Relaxed structures: YVO4

A uniaxial stress strained YVO4 along [001]. Positive strain is tensile. The atoms and the rest of the lattice relaxed, so that the only stress is the imposed one.

YVO4 (I41/a), relaxed in HSE06 (VASP):
{"group": "I4_1/a", "origin": 2, "cell": {"a": 5.019, "c": 11.202}, "sites": [["O", "16f", 0.1432, 0.4968, 0.2951], ["V", "4b", 0, 0.25, 0.625], ["Y", "4a", 0, 0.25, 0.125]]}

YVO4 (I41/a), relaxed in rSCAN (VASP):
{"group": "I4_1/a", "origin": 2, "cell": {"a": 5.026, "c": 11.178}, "sites": [["O", "16f", 0.1454, 0.4964, 0.2942], ["V", "4b", 0, 0.25, 0.625], ["Y", "4a", 0, 0.25, 0.125]]}

YVO4 (I41/a), -1.5% uniaxial strain along [001], relaxed in HSE06 (VASP):
{"group": "I4_1/a", "origin": 2, "cell": {"a": 5.039, "c": 11.034}, "sites": [["O", "16f", 0.1432, 0.4975, 0.2943], ["V", "4b", 0, 0.25, 0.625], ["Y", "4a", 0, 0.25, 0.125]]}

YVO4 (I41/a), -1.5% uniaxial strain along [001], relaxed in PBEsol (GPAW):
{"group": "I4_1/a", "origin": 2, "cell": {"a": 5.023, "c": 10.943}, "sites": [["O", "16f", 0.1468, 0.4961, 0.293], ["V", "4b", 0, 0.25, 0.625], ["Y", "4a", 0, 0.25, 0.125]]}

YVO4 (I41/a), -1.5% uniaxial strain along [001], relaxed in r2SCAN (VASP):
{"group": "I4_1/a", "origin": 2, "cell": {"a": 5.055, "c": 11.033}, "sites": [["O", "16f", 0.1456, 0.4972, 0.2936], ["V", "4b", 0, 0.25, 0.625], ["Y", "4a", 0, 0.25, 0.125]]}

YVO4 (I41/a), -3% uniaxial strain along [001], relaxed in HSE06 (VASP):
{"group": "I4_1/a", "origin": 2, "cell": {"a": 5.061, "c": 10.866}, "sites": [["O", "16f", 0.1433, 0.4984, 0.2935], ["V", "4b", 0, 0.25, 0.625], ["Y", "4a", 0, 0.25, 0.125]]}

YVO4 (I41/a), -3% uniaxial strain along [001], relaxed in PBEsol (GPAW):
{"group": "I4_1/a", "origin": 2, "cell": {"a": 5.045, "c": 10.776}, "sites": [["O", "16f", 0.1475, 0.4972, 0.2923], ["V", "4b", 0, 0.25, 0.625], ["Y", "4a", 0, 0.25, 0.125]]}

YVO4 (I41/a), -3% uniaxial strain along [001], relaxed in r2SCAN (VASP):
{"group": "I4_1/a", "origin": 2, "cell": {"a": 5.077, "c": 10.865}, "sites": [["O", "16f", 0.1461, 0.4982, 0.2928], ["V", "4b", 0, 0.25, 0.625], ["Y", "4a", 0, 0.25, 0.125]]}

YVO4 (I41/a), -4.5% uniaxial strain along [001], relaxed in HSE06 (VASP):
{"group": "I4_1/a", "origin": 2, "cell": {"a": 5.084, "c": 10.698}, "sites": [["O", "16f", 0.1435, 0.4994, 0.2927], ["V", "4b", 0, 0.25, 0.625], ["Y", "4a", 0, 0.25, 0.125]]}

YVO4 (I41/a), -4.5% uniaxial strain along [001], relaxed in PBEsol (GPAW):
{"group": "I4_1/a", "origin": 2, "cell": {"a": 5.068, "c": 10.609}, "sites": [["O", "16f", 0.1482, 0.4983, 0.2915], ["V", "4b", 0, 0.25, 0.625], ["Y", "4a", 0, 0.25, 0.125]]}

YVO4 (I41/a), -4.5% uniaxial strain along [001], relaxed in r2SCAN (VASP):
{"group": "I4_1/a", "origin": 2, "cell": {"a": 5.1, "c": 10.697}, "sites": [["O", "16f", 0.1466, 0.4992, 0.2921], ["V", "4b", 0, 0.25, 0.625], ["Y", "4a", 0, 0.25, 0.125]]}

YVO4 (I41/a), -4.5% uniaxial strain along [001], relaxed in rSCAN (VASP):
{"group": "I4_1/a", "origin": 2, "cell": {"a": 5.092, "c": 10.675}, "sites": [["O", "16f", 0.1468, 0.4993, 0.292], ["V", "4b", 0, 0.25, 0.625], ["Y", "4a", 0, 0.25, 0.125]]}

YVO4 (I41/a), -4.5% uniaxial strain along [001], other dimensions held, relaxed in HSE06 (VASP):
{"group": "I4_1/a", "origin": 2, "cell": {"a": 5.019, "c": 10.698}, "sites": [["O", "16f", 0.1468, 0.4988, 0.2925], ["V", "4b", 0, 0.25, 0.625], ["Y", "4a", 0, 0.25, 0.125]]}

YVO4 (I41/a), -4.5% uniaxial strain along [001], other dimensions held, relaxed in PBEsol (GPAW):
{"group": "I4_1/a", "origin": 2, "cell": {"a": 5.002, "c": 10.609}, "sites": [["O", "16f", 0.1513, 0.498, 0.2912], ["V", "4b", 0, 0.25, 0.625], ["Y", "4a", 0, 0.25, 0.125]]}

YVO4 (I41/a), -4.5% uniaxial strain along [001], other dimensions held, relaxed in r2SCAN (VASP):
{"group": "I4_1/a", "origin": 2, "cell": {"a": 5.034, "c": 10.697}, "sites": [["O", "16f", 0.1497, 0.4988, 0.2918], ["V", "4b", 0, 0.25, 0.625], ["Y", "4a", 0, 0.25, 0.125]]}
